Relaxed structures: Ti3Ir2CuGa2Al

In Ti3Ir2CuGa2Al, every Cu atom was replaced by Ni, Zn or Au. Each began in the structure of Ti3Ir2CuGa2Al, and the atoms and the lattice relaxed within its symmetry.

Ti3Ir2CuGa2Al (Amm2), relaxed in r2SCAN (our DFT code):
{"group": "Amm2", "cell": {"a": 2.98, "b": 12.446, "c": 7.156}, "sites": [["Al", "2b", 0.5, 0, 0.3422], ["Cu", "2a", 0, 0, 0.6178], ["Ga", "4e", 0.5, 0.1392, 0.7537], ["Ir", "4e", 0.5, 0.1638, 0.1194], ["Ti", "2a", 0, 0, 0.9985], ["Ti", "4d", 0, 0.1938, 0.4272]]}

Ti3Ir2CuGa2Al (Amm2), relaxed in PBEsol (our DFT code):
{"group": "Amm2", "cell": {"a": 2.949, "b": 12.409, "c": 7.141}, "sites": [["Al", "2b", 0.5, 0, 0.341], ["Cu", "2a", 0, 0, 0.6177], ["Ga", "4e", 0.5, 0.1398, 0.7546], ["Ir", "4e", 0.5, 0.1638, 0.1193], ["Ti", "2a", 0, 0, 0.9969], ["Ti", "4d", 0, 0.1936, 0.4277]]}

Ti3Ir2CuGa2Al (Amm2), relaxed in optB88-vdW (VASP):
{"group": "Amm2", "cell": {"a": 2.998, "b": 12.513, "c": 7.193}, "sites": [["Al", "2b", 0.5, 0, 0.3412], ["Cu", "2a", 0, 0, 0.616], ["Ga", "4e", 0.5, 0.1396, 0.7542], ["Ir", "4e", 0.5, 0.1633, 0.1202], ["Ti", "2a", 0, 0, 0.997], ["Ti", "4d", 0, 0.1936, 0.428]]}

Ti3Ir2CuGa2Al (Amm2), relaxed in SOGGA11 (VASP):
{"group": "Amm2", "cell": {"a": 3.038, "b": 12.606, "c": 7.252}, "sites": [["Al", "2b", 0.5, 0, 0.3379], ["Cu", "2a", 0, 0, 0.6158], ["Ga", "4e", 0.5, 0.1409, 0.7556], ["Ir", "4e", 0.5, 0.1631, 0.1207], ["Ti", "2a", 0, 0, 0.9996], ["Ti", "4d", 0, 0.1948, 0.4266]]}

Ti3Ir2CuGa2Al (Amm2), relaxed in r2SCAN+SOC (our DFT code):
{"group": "Amm2", "cell": {"a": 2.98, "b": 12.445, "c": 7.154}, "sites": [["Al", "2b", 0.5, 0, 0.3421], ["Cu", "2a", 0, 0, 0.6177], ["Ga", "4e", 0.5, 0.1392, 0.7538], ["Ir", "4e", 0.5, 0.1639, 0.1194], ["Ti", "2a", 0, 0, 0.9985], ["Ti", "4d", 0, 0.1937, 0.4272]]}

Ti3Ir2CuGa2Al (Amm2), relaxed in HSE06 (our DFT code):
{"group": "Amm2", "cell": {"a": 2.97, "b": 12.445, "c": 7.157}, "sites": [["Al", "2b", 0.5, 0, 0.3414], ["Cu", "2a", 0, 0, 0.6174], ["Ga", "4e", 0.5, 0.1395, 0.7543], ["Ir", "4e", 0.5, 0.1639, 0.1194], ["Ti", "2a", 0, 0, 0.0007], ["Ti", "4d", 0, 0.1944, 0.4261]]}

Ti3Ir2CuGa2Al (Amm2), relaxed in HISS (our DFT code):
{"group": "Amm2", "cell": {"a": 2.959, "b": 12.405, "c": 7.127}, "sites": [["Al", "2b", 0.5, 0, 0.3418], ["Cu", "2a", 0, 0, 0.6179], ["Ga", "4e", 0.5, 0.1392, 0.7541], ["Ir", "4e", 0.5, 0.1642, 0.1194], ["Ti", "2a", 0, 0, 0.0015], ["Ti", "4d", 0, 0.1949, 0.4254]]}

Ti3Ir2NiGa2Al (Amm2), relaxed in SOGGA11 (VASP):
{"group": "Amm2", "cell": {"a": 3.068, "b": 12.484, "c": 7.168}, "sites": [["Al", "2b", 0.5, 0, 0.3482], ["Ga", "4e", 0.5, 0.1359, 0.7515], ["Ir", "4e", 0.5, 0.1639, 0.1215], ["Ni", "2a", 0, 0, 0.6158], ["Ti", "2a", 0, 0, 0.0021], ["Ti", "4d", 0, 0.1958, 0.4235]]}

Ti3Ir2NiGa2Al (Amm2), relaxed in r2SCAN+SOC (our DFT code):
{"group": "Amm2", "cell": {"a": 3.005, "b": 12.346, "c": 7.075}, "sites": [["Al", "2b", 0.5, 0, 0.3515], ["Ga", "4e", 0.5, 0.135, 0.7498], ["Ir", "4e", 0.5, 0.1645, 0.1201], ["Ni", "2a", 0, 0, 0.6185], ["Ti", "2a", 0, 0, 0.0002], ["Ti", "4d", 0, 0.1948, 0.4245]]}

Ti3Ir2NiGa2Al (Amm2), relaxed in HSE06 (our DFT code):
{"group": "Amm2", "cell": {"a": 2.997, "b": 12.327, "c": 7.065}, "sites": [["Al", "2b", 0.5, 0, 0.3534], ["Ga", "4e", 0.5, 0.1343, 0.7494], ["Ir", "4e", 0.5, 0.1645, 0.1203], ["Ni", "2a", 0, 0, 0.6178], ["Ti", "2a", 0, 0, 0.0027], ["Ti", "4d", 0, 0.1958, 0.4228]]}

Ti3Ir2NiGa2Al (Amm2), relaxed in HISS (our DFT code):
{"group": "Amm2", "cell": {"a": 2.985, "b": 12.282, "c": 7.038}, "sites": [["Al", "2b", 0.5, 0, 0.3544], ["Ga", "4e", 0.5, 0.134, 0.7491], ["Ir", "4e", 0.5, 0.1645, 0.1201], ["Ni", "2a", 0, 0, 0.6181], ["Ti", "2a", 0, 0, 0.0032], ["Ti", "4d", 0, 0.1963, 0.4225]]}

Ti3Ir2ZnGa2Al (Amm2), relaxed in PBEsol (our DFT code):
{"group": "Amm2", "cell": {"a": 2.931, "b": 12.548, "c": 7.243}, "sites": [["Al", "2b", 0.5, 0, 0.3254], ["Ga", "4e", 0.5, 0.1459, 0.762], ["Ir", "4e", 0.5, 0.1641, 0.12], ["Ti", "2a", 0, 0, 0.9908], ["Ti", "4d", 0, 0.1908, 0.4312], ["Zn", "2a", 0, 0, 0.6162]]}

Ti3Ir2ZnGa2Al (Amm2), relaxed in optB88-vdW (VASP):
{"group": "Amm2", "cell": {"a": 2.982, "b": 12.656, "c": 7.299}, "sites": [["Al", "2b", 0.5, 0, 0.3255], ["Ga", "4e", 0.5, 0.1458, 0.7617], ["Ir", "4e", 0.5, 0.1634, 0.1207], ["Ti", "2a", 0, 0, 0.9907], ["Ti", "4d", 0, 0.191, 0.4315], ["Zn", "2a", 0, 0, 0.6148]]}

Ti3Ir2ZnGa2Al (Amm2), relaxed in SOGGA11 (VASP):
{"group": "Amm2", "cell": {"a": 3.026, "b": 12.739, "c": 7.346}, "sites": [["Al", "2b", 0.5, 0, 0.3235], ["Ga", "4e", 0.5, 0.1468, 0.7621], ["Ir", "4e", 0.5, 0.1629, 0.1212], ["Ti", "2a", 0, 0, 0.9934], ["Ti", "4d", 0, 0.1922, 0.4302], ["Zn", "2a", 0, 0, 0.615]]}

Ti3Ir2ZnGa2Al (Amm2), relaxed in r2SCAN+SOC (our DFT code):
{"group": "Amm2", "cell": {"a": 2.963, "b": 12.583, "c": 7.258}, "sites": [["Al", "2b", 0.5, 0, 0.3263], ["Ga", "4e", 0.5, 0.1455, 0.7613], ["Ir", "4e", 0.5, 0.164, 0.1199], ["Ti", "2a", 0, 0, 0.9922], ["Ti", "4d", 0, 0.1908, 0.4309], ["Zn", "2a", 0, 0, 0.6163]]}

Ti3Ir2ZnGa2Al (Amm2), relaxed in HSE06 (our DFT code):
{"group": "Amm2", "cell": {"a": 2.958, "b": 12.583, "c": 7.254}, "sites": [["Al", "2b", 0.5, 0, 0.3264], ["Ga", "4e", 0.5, 0.1467, 0.7609], ["Ir", "4e", 0.5, 0.1628, 0.1193], ["Ti", "2a", 0, 0, 0.9941], ["Ti", "4d", 0, 0.1908, 0.4304], ["Zn", "2a", 0, 0, 0.6173]]}

Ti3Ir2ZnGa2Al (Amm2), relaxed in HISS (our DFT code):
{"group": "Amm2", "cell": {"a": 2.955, "b": 12.525, "c": 7.21}, "sites": [["Al", "2b", 0.5, 0, 0.3269], ["Ga", "4e", 0.5, 0.1458, 0.7607], ["Ir", "4e", 0.5, 0.1636, 0.12], ["Ti", "2a", 0, 0, 0.994], ["Ti", "4d", 0, 0.1913, 0.4297], ["Zn", "2a", 0, 0, 0.6173]]}

Ti3Ir2AuGa2Al (Amm2), relaxed in PBEsol (our DFT code):
{"group": "Amm2", "cell": {"a": 2.989, "b": 12.595, "c": 7.261}, "sites": [["Al", "2b", 0.5, 0, 0.326], ["Au", "2a", 0, 0, 0.6145], ["Ga", "4e", 0.5, 0.1478, 0.7634], ["Ir", "4e", 0.5, 0.1639, 0.1193], ["Ti", "2a", 0, 0, 0.9983], ["Ti", "4d", 0, 0.194, 0.4274]]}

Ti3Ir2AuGa2Al (Amm2), relaxed in SOGGA11 (VASP):
{"group": "Amm2", "cell": {"a": 3.097, "b": 12.692, "c": 7.303}, "sites": [["Al", "2b", 0.5, 0, 0.3309], ["Au", "2a", 0, 0, 0.612], ["Ga", "4e", 0.5, 0.1456, 0.7607], ["Ir", "4e", 0.5, 0.1627, 0.1208], ["Ti", "2a", 0, 0, 0.0009], ["Ti", "4d", 0, 0.1956, 0.4261]]}

Ti3Ir2AuGa2Al (Amm2), relaxed in r2SCAN+SOC (our DFT code):
{"group": "Amm2", "cell": {"a": 3.026, "b": 12.616, "c": 7.266}, "sites": [["Al", "2b", 0.5, 0, 0.328], ["Au", "2a", 0, 0, 0.6148], ["Ga", "4e", 0.5, 0.1472, 0.7622], ["Ir", "4e", 0.5, 0.1636, 0.1191], ["Ti", "2a", 0, 0, 0], ["Ti", "4d", 0, 0.1941, 0.4268]]}

Ti3Ir2AuGa2Al (Amm2), relaxed in HSE06 (our DFT code):
{"group": "Amm2", "cell": {"a": 3.009, "b": 12.608, "c": 7.272}, "sites": [["Al", "2b", 0.5, 0, 0.328], ["Au", "2a", 0, 0, 0.6153], ["Ga", "4e", 0.5, 0.1475, 0.7621], ["Ir", "4e", 0.5, 0.1632, 0.1185], ["Ti", "2a", 0, 0, 0.0019], ["Ti", "4d", 0, 0.1941, 0.4263]]}

Ti3Ir2AuGa2Al (Amm2), relaxed in HISS (our DFT code):
{"group": "Amm2", "cell": {"a": 2.994, "b": 12.566, "c": 7.252}, "sites": [["Al", "2b", 0.5, 0, 0.3283], ["Au", "2a", 0, 0, 0.6161], ["Ga", "4e", 0.5, 0.1476, 0.7619], ["Ir", "4e", 0.5, 0.1631, 0.1179], ["Ti", "2a", 0, 0, 0.0027], ["Ti", "4d", 0, 0.1943, 0.4261]]}
